Relaxed structures: SrAg2Al5

In SrAg2Al5, one Ag atom in 8 was replaced by Li, Mg or Cu. All runs used one cell of 32 atoms, in which the atoms and the lattice relaxed.

SrAg2Al5 (Immm), relaxed in r2SCAN:
{"group": "Immm", "cell": {"a": 4.177, "b": 7.498, "c": 10.124}, "sites": [["Ag", "4j", 0, 0.5, 0.2501], ["Al", "2d", 0, 0.5, 0], ["Al", "8l", 0, 0.1839, 0.3572], ["Sr", "2a", 0, 0, 0]]}

SrAg2Al5 (Immm), relaxed in PBEsol:
{"group": "Immm", "cell": {"a": 4.145, "b": 7.489, "c": 10.062}, "sites": [["Ag", "4j", 0, 0.5, 0.2505], ["Al", "2d", 0, 0.5, 0], ["Al", "8l", 0, 0.1854, 0.3563], ["Sr", "2a", 0, 0, 0]]}

SrAg2Al5 (Immm), relaxed in r2SCAN+D3(BJ)-ATM:
{"group": "Immm", "cell": {"a": 4.158, "b": 7.47, "c": 10.076}, "sites": [["Ag", "4j", 0, 0.5, 0.2505], ["Al", "2d", 0, 0.5, 0], ["Al", "8l", 0, 0.184, 0.3573], ["Sr", "2a", 0, 0, 0]]}

SrAg2Al5 (Immm), relaxed in HSE06:
{"group": "Immm", "cell": {"a": 4.183, "b": 7.529, "c": 10.157}, "sites": [["Ag", "4j", 0, 0.5, 0.2502], ["Al", "2d", 0, 0.5, 0], ["Al", "8l", 0, 0.1844, 0.3574], ["Sr", "2a", 0, 0, 0]]}

Li substituting for Ag in SrAg2Al5 (Immm), 1 in 8, relaxed in r2SCAN:
{"group": "Fmm2", "cell": {"a": 8.334, "b": 15.01, "c": 20.219}, "sites": [["Ag", "4a", 0, 0, 0.1245], ["Ag", "4a", 0, 0, 0.3774], ["Ag", "4a", 0, 0, 0.8734], ["Ag", "8b", 0.25, 0.25, 0.1245], ["Ag", "8b", 0.25, 0.25, 0.3752], ["Al", "4a", 0, 0, 0.5038], ["Al", "4a", 0, 0, 0.9991], ["Al", "8b", 0.25, 0.25, 0.25], ["Al", "8c", 0, 0.1572, 0.322], ["Al", "8c", 0, 0.1579, 0.1796], ["Al", "8c", 0, 0.1581, 0.8209], ["Al", "8c", 0, 0.1588, 0.6773], ["Al", "16e", 0.2465, 0.0911, 0.5713], ["Al", "16e", 0.2483, 0.0918, 0.928], ["Li", "4a", 0, 0, 0.6262], ["Sr", "8c", 0, 0.2497, 0.5], ["Sr", "8d", 0.2495, 0, 0.2497]]}

Li substituting for Ag in SrAg2Al5 (Immm), 1 in 8, relaxed in PBEsol:
{"group": "Fmm2", "cell": {"a": 8.268, "b": 14.985, "c": 20.105}, "sites": [["Ag", "4a", 0, 0, 0.373], ["Ag", "4a", 0, 0, 0.6246], ["Ag", "4a", 0, 0, 0.8776], ["Ag", "8b", 0.25, 0.25, 0.1243], ["Ag", "8b", 0.25, 0.25, 0.3753], ["Al", "4a", 0, 0, 0.0042], ["Al", "4a", 0, 0, 0.499], ["Al", "8b", 0.25, 0.25, 0.2499], ["Al", "8c", 0, 0.1564, 0.8223], ["Al", "8c", 0, 0.1573, 0.6789], ["Al", "8c", 0, 0.1575, 0.3211], ["Al", "8c", 0, 0.1576, 0.1767], ["Al", "16e", 0.2464, 0.0918, 0.0718], ["Al", "16e", 0.2481, 0.0925, 0.4277], ["Li", "4a", 0, 0, 0.1268], ["Sr", "8c", 0, 0.2497, 0.9999], ["Sr", "8d", 0.2493, 0, 0.7497]]}

Li substituting for Ag in SrAg2Al5 (Immm), 1 in 8, relaxed in r2SCAN+D3(BJ)-ATM:
{"group": "Fmm2", "cell": {"a": 8.294, "b": 14.952, "c": 20.118}, "sites": [["Ag", "4a", 0, 0, 0.3733], ["Ag", "4a", 0, 0, 0.6247], ["Ag", "4a", 0, 0, 0.8772], ["Ag", "8b", 0.25, 0.25, 0.1243], ["Ag", "8b", 0.25, 0.25, 0.3754], ["Al", "4a", 0, 0, 0.0039], ["Al", "4a", 0, 0, 0.4991], ["Al", "8b", 0.25, 0.25, 0.25], ["Al", "8c", 0, 0.1572, 0.8219], ["Al", "8c", 0, 0.1579, 0.6796], ["Al", "8c", 0, 0.158, 0.3207], ["Al", "8c", 0, 0.1585, 0.1771], ["Al", "16e", 0.2462, 0.0911, 0.0714], ["Al", "16e", 0.2485, 0.0919, 0.4282], ["Li", "4a", 0, 0, 0.1263], ["Sr", "8c", 0, 0.2499, 0], ["Sr", "8d", 0.2496, 0, 0.7496]]}

Li substituting for Ag in SrAg2Al5 (Immm), 1 in 8, relaxed in HSE06:
{"group": "Fmm2", "cell": {"a": 8.342, "b": 15.063, "c": 20.289}, "sites": [["Ag", "4a", 0, 0, 0.1223], ["Ag", "4a", 0, 0, 0.3757], ["Ag", "4a", 0, 0, 0.6269], ["Ag", "8b", 0.25, 0.25, 0.1248], ["Ag", "8b", 0.25, 0.25, 0.3755], ["Al", "4a", 0, 0, 0.5011], ["Al", "4a", 0, 0, 0.9958], ["Al", "8b", 0.25, 0.25, 0.25], ["Al", "8c", 0, 0.1569, 0.1781], ["Al", "8c", 0, 0.1578, 0.3203], ["Al", "8c", 0, 0.1579, 0.6794], ["Al", "8c", 0, 0.1581, 0.823], ["Al", "16e", 0.2456, 0.0911, 0.9285], ["Al", "16e", 0.2479, 0.092, 0.5719], ["Li", "4a", 0, 0, 0.8736], ["Sr", "8c", 0, 0.2499, 0], ["Sr", "8d", 0.2496, 0, 0.2505]]}

Mg substituting for Ag in SrAg2Al5 (Immm), 1 in 8, relaxed in r2SCAN:
{"group": "Fmm2", "cell": {"a": 8.367, "b": 15.013, "c": 20.439}, "sites": [["Ag", "4a", 0, 0, 0.3731], ["Ag", "4a", 0, 0, 0.6239], ["Ag", "4a", 0, 0, 0.8771], ["Ag", "8b", 0.25, 0.25, 0.1252], ["Ag", "8b", 0.25, 0.25, 0.3749], ["Al", "4a", 0, 0, 0.0006], ["Al", "4a", 0, 0, 0.4979], ["Al", "8b", 0.25, 0.25, 0.2507], ["Al", "8c", 0, 0.1563, 0.6795], ["Al", "8c", 0, 0.1574, 0.8219], ["Al", "8c", 0, 0.1586, 0.3231], ["Al", "8c", 0, 0.1633, 0.1837], ["Al", "16e", 0.2444, 0.093, 0.5672], ["Al", "16e", 0.2462, 0.0919, 0.4269], ["Mg", "4a", 0, 0, 0.129], ["Sr", "8c", 0, 0.2462, 0.9996], ["Sr", "8d", 0.2465, 0, 0.7523]]}

Mg substituting for Ag in SrAg2Al5 (Immm), 1 in 8, relaxed in PBEsol:
{"group": "Fmm2", "cell": {"a": 8.295, "b": 15.004, "c": 20.327}, "sites": [["Ag", "4a", 0, 0, 0.3726], ["Ag", "4a", 0, 0, 0.6238], ["Ag", "4a", 0, 0, 0.8774], ["Ag", "8b", 0.25, 0.25, 0.1249], ["Ag", "8b", 0.25, 0.25, 0.3751], ["Al", "4a", 0, 0, 0.0012], ["Al", "4a", 0, 0, 0.4977], ["Al", "8b", 0.25, 0.25, 0.2506], ["Al", "8c", 0, 0.1554, 0.679], ["Al", "8c", 0, 0.1565, 0.8224], ["Al", "8c", 0, 0.158, 0.3232], ["Al", "8c", 0, 0.1631, 0.183], ["Al", "16e", 0.2443, 0.0939, 0.5676], ["Al", "16e", 0.246, 0.0927, 0.4265], ["Mg", "4a", 0, 0, 0.1303], ["Sr", "8c", 0, 0.2459, 0.9995], ["Sr", "8d", 0.2459, 0, 0.7524]]}

Mg substituting for Ag in SrAg2Al5 (Immm), 1 in 8, relaxed in r2SCAN+D3(BJ)-ATM:
{"group": "Fmm2", "cell": {"a": 8.325, "b": 14.962, "c": 20.333}, "sites": [["Ag", "4a", 0, 0, 0.1231], ["Ag", "4a", 0, 0, 0.3759], ["Ag", "4a", 0, 0, 0.6271], ["Ag", "8b", 0.25, 0.25, 0.1249], ["Ag", "8b", 0.25, 0.25, 0.3751], ["Al", "4a", 0, 0, 0.5021], ["Al", "4a", 0, 0, 0.9993], ["Al", "8b", 0.25, 0.25, 0.2493], ["Al", "8c", 0, 0.1562, 0.3204], ["Al", "8c", 0, 0.1573, 0.1781], ["Al", "8c", 0, 0.1585, 0.677], ["Al", "8c", 0, 0.1632, 0.8166], ["Al", "16e", 0.2447, 0.093, 0.4326], ["Al", "16e", 0.2463, 0.092, 0.573], ["Mg", "4a", 0, 0, 0.8707], ["Sr", "8c", 0, 0.2463, 0.0004], ["Sr", "8d", 0.2466, 0, 0.2478]]}

Mg substituting for Ag in SrAg2Al5 (Immm), 1 in 8, relaxed in HSE06:
{"group": "Fmm2", "cell": {"a": 8.375, "b": 15.069, "c": 20.518}, "sites": [["Ag", "4a", 0, 0, 0.3727], ["Ag", "4a", 0, 0, 0.6237], ["Ag", "4a", 0, 0, 0.8777], ["Ag", "8b", 0.25, 0.25, 0.1251], ["Ag", "8b", 0.25, 0.25, 0.3749], ["Al", "4a", 0, 0, 0.0011], ["Al", "4a", 0, 0, 0.4977], ["Al", "8b", 0.25, 0.25, 0.2507], ["Al", "8c", 0, 0.156, 0.6797], ["Al", "8c", 0, 0.1569, 0.8218], ["Al", "8c", 0, 0.1584, 0.323], ["Al", "8c", 0, 0.1629, 0.1839], ["Al", "16e", 0.2446, 0.0932, 0.567], ["Al", "16e", 0.2457, 0.0921, 0.4269], ["Mg", "4a", 0, 0, 0.1296], ["Sr", "8c", 0, 0.2461, 0.9994], ["Sr", "8d", 0.2464, 0, 0.7524]]}

Cu substituting for Ag in SrAg2Al5 (Immm), 1 in 8, relaxed in r2SCAN:
{"group": "Fmm2", "cell": {"a": 8.321, "b": 14.937, "c": 20.155}, "sites": [["Ag", "4a", 0, 0, 0.1246], ["Ag", "4a", 0, 0, 0.3752], ["Ag", "4a", 0, 0, 0.6249], ["Ag", "8b", 0.25, 0.25, 0.1248], ["Ag", "8b", 0.25, 0.25, 0.375], ["Al", "4a", 0, 0, 0.4994], ["Al", "4a", 0, 0, 0.998], ["Al", "8b", 0.25, 0.25, 0.2502], ["Al", "8c", 0, 0.1532, 0.8261], ["Al", "8c", 0, 0.1577, 0.6803], ["Al", "8c", 0, 0.1578, 0.1787], ["Al", "8c", 0, 0.1588, 0.321], ["Al", "16e", 0.2411, 0.0905, 0.9256], ["Al", "16e", 0.249, 0.0919, 0.0706], ["Cu", "4a", 0, 0, 0.8785], ["Sr", "8c", 0, 0.2472, 0.4996], ["Sr", "8d", 0.2478, 0, 0.7517]]}

Cu substituting for Ag in SrAg2Al5 (Immm), 1 in 8, relaxed in PBEsol:
{"group": "Fmm2", "cell": {"a": 8.256, "b": 14.919, "c": 20.044}, "sites": [["Ag", "4a", 0, 0, 0.3749], ["Ag", "4a", 0, 0, 0.625], ["Ag", "4a", 0, 0, 0.8753], ["Ag", "8b", 0.25, 0.25, 0.1248], ["Ag", "8b", 0.25, 0.25, 0.3754], ["Al", "4a", 0, 0, 0.0021], ["Al", "4a", 0, 0, 0.5005], ["Al", "8b", 0.25, 0.25, 0.2498], ["Al", "8c", 0, 0.1526, 0.1742], ["Al", "8c", 0, 0.157, 0.3203], ["Al", "8c", 0, 0.157, 0.8216], ["Al", "8c", 0, 0.158, 0.6785], ["Al", "16e", 0.2415, 0.0911, 0.0746], ["Al", "16e", 0.2492, 0.0926, 0.929], ["Cu", "4a", 0, 0, 0.1221], ["Sr", "8c", 0, 0.2472, 0.5004], ["Sr", "8d", 0.2477, 0, 0.2482]]}

Cu substituting for Ag in SrAg2Al5 (Immm), 1 in 8, relaxed in r2SCAN+D3(BJ)-ATM:
{"group": "Fmm2", "cell": {"a": 8.282, "b": 14.883, "c": 20.06}, "sites": [["Ag", "4a", 0, 0, 0.125], ["Ag", "4a", 0, 0, 0.3752], ["Ag", "4a", 0, 0, 0.875], ["Ag", "8b", 0.25, 0.25, 0.1248], ["Ag", "8b", 0.25, 0.25, 0.3754], ["Al", "4a", 0, 0, 0.0006], ["Al", "4a", 0, 0, 0.502], ["Al", "8b", 0.25, 0.25, 0.2498], ["Al", "8c", 0, 0.1532, 0.6741], ["Al", "8c", 0, 0.1577, 0.8196], ["Al", "8c", 0, 0.1577, 0.3212], ["Al", "8c", 0, 0.1587, 0.179], ["Al", "16e", 0.2413, 0.0905, 0.5743], ["Al", "16e", 0.249, 0.092, 0.4295], ["Cu", "4a", 0, 0, 0.6218], ["Sr", "8c", 0, 0.2472, 0.0004], ["Sr", "8d", 0.2478, 0, 0.7483]]}

Cu substituting for Ag in SrAg2Al5 (Immm), 1 in 8, relaxed in HSE06:
{"group": "Fmm2", "cell": {"a": 8.332, "b": 15.003, "c": 20.225}, "sites": [["Ag", "4a", 0, 0, 0.3749], ["Ag", "4a", 0, 0, 0.6247], ["Ag", "4a", 0, 0, 0.8755], ["Ag", "8b", 0.25, 0.25, 0.125], ["Ag", "8b", 0.25, 0.25, 0.3753], ["Al", "4a", 0, 0, 0.0022], ["Al", "4a", 0, 0, 0.5004], ["Al", "8b", 0.25, 0.25, 0.2498], ["Al", "8c", 0, 0.1535, 0.1742], ["Al", "8c", 0, 0.1575, 0.3195], ["Al", "8c", 0, 0.1576, 0.8212], ["Al", "8c", 0, 0.1584, 0.6791], ["Al", "16e", 0.2414, 0.0907, 0.0742], ["Al", "16e", 0.2492, 0.0921, 0.9295], ["Cu", "4a", 0, 0, 0.1221], ["Sr", "8c", 0, 0.2473, 0.5004], ["Sr", "8d", 0.2479, 0, 0.2482]]}
